Relaxed structures: CsInBiH

In CsInBiH, every In atom was replaced by Al, Sc or Y. Each began in the structure of CsInBiH, and the atoms and the lattice relaxed within its symmetry.

CsInBiH (P3m1), relaxed in r2SCAN (our DFT code):
{"group": "P3m1", "cell": {"a": 4.806, "c": 6.741}, "sites": [["Bi", "1c", "2/3", "1/3", 0.5695], ["Cs", "1a", 0, 0, 0.9984], ["H", "1b", "1/3", "2/3", 0.1482], ["In", "1b", "1/3", "2/3", 0.4192]]}

CsInBiH (P3m1), relaxed in SG4 (VASP):
{"group": "P3m1", "cell": {"a": 4.763, "c": 6.581}, "sites": [["Bi", "1c", "2/3", "1/3", 0.5736], ["Cs", "1a", 0, 0, 0.0031], ["H", "1b", "1/3", "2/3", 0.1406], ["In", "1b", "1/3", "2/3", 0.4182]]}

CsInBiH (P3m1), relaxed in r2SCAN+D3(BJ)-ATM (our DFT code):
{"group": "P3m1", "cell": {"a": 4.787, "c": 6.651}, "sites": [["Bi", "1c", "2/3", "1/3", 0.5716], ["Cs", "1a", 0, 0, 0.999], ["H", "1b", "1/3", "2/3", 0.1454], ["In", "1b", "1/3", "2/3", 0.4194]]}

CsInBiH (P3m1), relaxed in SCAN0 (VASP):
{"group": "P3m1", "cell": {"a": 4.739, "c": 6.737}, "sites": [["Bi", "1c", "2/3", "1/3", 0.5682], ["Cs", "1a", 0, 0, 0.9962], ["H", "1b", "1/3", "2/3", 0.1514], ["In", "1b", "1/3", "2/3", 0.4196]]}

CsAlBiH (P3m1), relaxed in SG4 (VASP):
{"group": "P3m1", "cell": {"a": 4.542, "c": 6.558}, "sites": [["Al", "1b", "1/3", "2/3", 0.414], ["Bi", "1c", "2/3", "1/3", 0.5552], ["Cs", "1a", 0, 0, 0.0047], ["H", "1b", "1/3", "2/3", 0.1614]]}

CsAlBiH (P3m1), relaxed in r2SCAN+D3(BJ)-ATM (our DFT code):
{"group": "P3m1", "cell": {"a": 4.557, "c": 6.647}, "sites": [["Al", "1b", "1/3", "2/3", 0.4157], ["Bi", "1c", "2/3", "1/3", 0.553], ["Cs", "1a", 0, 0, 0.9981], ["H", "1b", "1/3", "2/3", 0.1687]]}

CsAlBiH (P3m1), relaxed in SCAN0 (VASP):
{"group": "P3m1", "cell": {"a": 4.529, "c": 6.685}, "sites": [["Al", "1b", "1/3", "2/3", 0.4161], ["Bi", "1c", "2/3", "1/3", 0.5512], ["Cs", "1a", 0, 0, 0.9964], ["H", "1b", "1/3", "2/3", 0.1717]]}

CsScBiH (P3m1), relaxed in PBEsol (our DFT code):
{"group": "P3m1", "cell": {"a": 4.846, "c": 6.573}, "sites": [["Bi", "1c", "2/3", "1/3", 0.5403], ["Cs", "1a", 0, 0, 0.9952], ["H", "1b", "1/3", "2/3", 0.1561], ["Sc", "1b", "1/3", "2/3", 0.4438]]}

CsScBiH (P3m1), relaxed in SG4 (VASP):
{"group": "P3m1", "cell": {"a": 4.857, "c": 6.567}, "sites": [["Bi", "1c", "2/3", "1/3", 0.5392], ["Cs", "1a", 0, 0, 0.9961], ["H", "1b", "1/3", "2/3", 0.1562], ["Sc", "1b", "1/3", "2/3", 0.4438]]}

CsScBiH (P3m1), relaxed in r2SCAN+D3(BJ)-ATM (our DFT code):
{"group": "P3m1", "cell": {"a": 4.869, "c": 6.672}, "sites": [["Bi", "1c", "2/3", "1/3", 0.5411], ["Cs", "1a", 0, 0, 0.9924], ["H", "1b", "1/3", "2/3", 0.1598], ["Sc", "1b", "1/3", "2/3", 0.4421]]}

CsScBiH (P3m1), relaxed in SCAN0 (VASP):
{"group": "P3m1", "cell": {"a": 4.86, "c": 6.718}, "sites": [["Bi", "1c", "2/3", "1/3", 0.5404], ["Cs", "1a", 0, 0, 0.9901], ["H", "1b", "1/3", "2/3", 0.1628], ["Sc", "1b", "1/3", "2/3", 0.4421]]}

CsScBiH (P3m1), relaxed in HSE06 (VASP):
{"group": "P3m1", "cell": {"a": 4.872, "c": 6.781}, "sites": [["Bi", "1c", "2/3", "1/3", 0.5422], ["Cs", "1a", 0, 0, 0.989], ["H", "1b", "1/3", "2/3", 0.1632], ["Sc", "1b", "1/3", "2/3", 0.441]]}

CsYBiH (P3m1), relaxed in PBEsol (our DFT code):
{"group": "P3m1", "cell": {"a": 5.025, "c": 6.75}, "sites": [["Bi", "1c", "2/3", "1/3", 0.5614], ["Cs", "1a", 0, 0, 0.9887], ["H", "1b", "1/3", "2/3", 0.1401], ["Y", "1b", "1/3", "2/3", 0.4452]]}

CsYBiH (P3m1), relaxed in SG4 (VASP):
{"group": "P3m1", "cell": {"a": 5.029, "c": 6.761}, "sites": [["Bi", "1c", "2/3", "1/3", 0.5612], ["Cs", "1a", 0, 0, 0.9893], ["H", "1b", "1/3", "2/3", 0.1404], ["Y", "1b", "1/3", "2/3", 0.4445]]}

CsYBiH (P3m1), relaxed in LDA (GPAW):
{"group": "P3m1", "cell": {"a": 4.992, "c": 6.434}, "sites": [["Bi", "1c", "2/3", "1/3", 0.56], ["Cs", "1a", 0, 0, 0.9962], ["H", "1b", "1/3", "2/3", 0.1307], ["Y", "1b", "1/3", "2/3", 0.4486]]}

CsYBiH (P3m1), relaxed in r2SCAN+D3(BJ)-ATM (our DFT code):
{"group": "P3m1", "cell": {"a": 5.064, "c": 6.828}, "sites": [["Bi", "1c", "2/3", "1/3", 0.56], ["Cs", "1a", 0, 0, 0.9874], ["H", "1b", "1/3", "2/3", 0.1434], ["Y", "1b", "1/3", "2/3", 0.4446]]}

CsYBiH (P3m1), relaxed in SCAN0 (VASP):
{"group": "P3m1", "cell": {"a": 5.037, "c": 6.907}, "sites": [["Bi", "1c", "2/3", "1/3", 0.5612], ["Cs", "1a", 0, 0, 0.9834], ["H", "1b", "1/3", "2/3", 0.1468], ["Y", "1b", "1/3", "2/3", 0.4441]]}

CsYBiH (P3m1), relaxed in HSE06 (VASP):
{"group": "P3m1", "cell": {"a": 5.055, "c": 7.038}, "sites": [["Bi", "1c", "2/3", "1/3", 0.5614], ["Cs", "1a", 0, 0, 0.98], ["H", "1b", "1/3", "2/3", 0.1506], ["Y", "1b", "1/3", "2/3", 0.4433]]}

CsYBiH (P3m1), held on the lattice of CsInBiH, relaxed in r2SCAN (our DFT code):
{"group": "P3m1", "cell": {"a": 4.805, "c": 6.743}, "sites": [["Bi", "1c", "2/3", "1/3", 0.5852], ["Cs", "1a", 0, 0, 0.9885], ["H", "1b", "1/3", "2/3", 0.129], ["Y", "1b", "1/3", "2/3", 0.4327]]}

CsYBiH (P3m1), held on the lattice of CsInBiH, relaxed in PBEsol (our DFT code):
{"group": "P3m1", "cell": {"a": 4.763, "c": 6.575}, "sites": [["Bi", "1c", "2/3", "1/3", 0.59], ["Cs", "1a", 0, 0, 0.9933], ["H", "1b", "1/3", "2/3", 0.1204], ["Y", "1b", "1/3", "2/3", 0.4318]]}

CsYBiH (P3m1), held on the lattice of CsInBiH, relaxed in SG4 (VASP):
{"group": "P3m1", "cell": {"a": 4.763, "c": 6.58}, "sites": [["Bi", "1c", "2/3", "1/3", 0.5908], ["Cs", "1a", 0, 0, 0.9938], ["H", "1b", "1/3", "2/3", 0.12], ["Y", "1b", "1/3", "2/3", 0.4308]]}

CsYBiH (P3m1), held on the lattice of CsInBiH, relaxed in r2SCAN+D3(BJ)-ATM (our DFT code):
{"group": "P3m1", "cell": {"a": 4.788, "c": 6.65}, "sites": [["Bi", "1c", "2/3", "1/3", 0.5873], ["Cs", "1a", 0, 0, 0.9915], ["H", "1b", "1/3", "2/3", 0.1247], ["Y", "1b", "1/3", "2/3", 0.4319]]}

CsYBiH (P3m1), held on the lattice of CsInBiH, relaxed in SCAN0 (VASP):
{"group": "P3m1", "cell": {"a": 4.739, "c": 6.736}, "sites": [["Bi", "1c", "2/3", "1/3", 0.5886], ["Cs", "1a", 0, 0, 0.9864], ["H", "1b", "1/3", "2/3", 0.1288], ["Y", "1b", "1/3", "2/3", 0.4315]]}

CsYBiH (P3m1), held on the lattice of CsInBiH, relaxed in HSE06 (VASP):
{"group": "P3m1", "cell": {"a": 4.784, "c": 6.828}, "sites": [["Bi", "1c", "2/3", "1/3", 0.5863], ["Cs", "1a", 0, 0, 0.9843], ["H", "1b", "1/3", "2/3", 0.1325], ["Y", "1b", "1/3", "2/3", 0.4322]]}
